Au2ZnSiSe4 (I-4)

This crystal was derived from Cu2ZnSiSe4 (I-4) by replacing Cu by Au.

How was it computed?
The geometry is from r2SCAN (our DFT code, 500 eV cutoff) under symmetry constraints. Single-point runs followed with the hybrid HSE06 (our DFT code). Values from PBEsol (our DFT code) and the machine-learned potential PET-OMat-S follow a separate relaxation.

Computing times, on virtual CPUs of a shared Intel Xeon (Granite Rapids) server
Method | k-points | One run
r2SCAN (our DFT code) | 6×6×6 | 1.8 min on 2 CPUs
PBEsol (our DFT code) | 6×6×6 | 2.2 min on 1 CPU
r2SCAN+D3(BJ) (VASP) | 6×6×6 | not given
HSE06 (our DFT code) | 4×4×4 | 2.6 min on 4 CPUs
PET-OMat-S | n/a | under 1 s on 1 CPU
One run is the wall time to compute the 8-atom cell from scratch, at fixed geometry with those k-points, plus any analysis of its bands, orbitals and charges, which differs between methods.

A machine-learned potential finds that this structure, once disturbed, distorts and gains at least 45 meV per atom.

What does the calculation predict?
Property | r2SCAN | HSE06 | PBEsol | PET-OMat-S
Band gap (eV) | 0.27 | 0.84 | 0.00 | n/a
Formation energy (eV/atom) | −0.304 | n/a | −0.222 | −0.259
Volume per atom (Å³) | 23.75 | n/a | 23.29 | 24.63
Highest TO phonon at Γ (cm⁻¹) | n/a | n/a | 369 | 361

The r2SCAN gap is so narrow that the bands may be crossed or inverted.

What is known of its stability?
At 0 K, r2SCAN finds a vibration that is very soft or unstable.

Where are the atoms?
The crystal is tetragonal (I-4). Its primitive cell in extended XYZ format, in Å:
8
Lattice="2.9357 2.9357 -5.5104 -2.9357 -2.9357 -5.5104 -2.9357 2.9357 5.5104" pbc="T T T"
Si 0 0 -5.51
Au 0 0 0
Au 0 2.936 -2.755
Zn -2.936 0 -2.755
Se -4.209 1.544 -1.326
Se 1.273 1.391 -6.836
Se -1.391 1.273 -4.185
Se -1.544 1.663 1.326

Zn has 4 Se at 2.46 Å; Si has 4 Se at 2.31 Å; Au has 4 Se at 2.60 to 2.63 Å.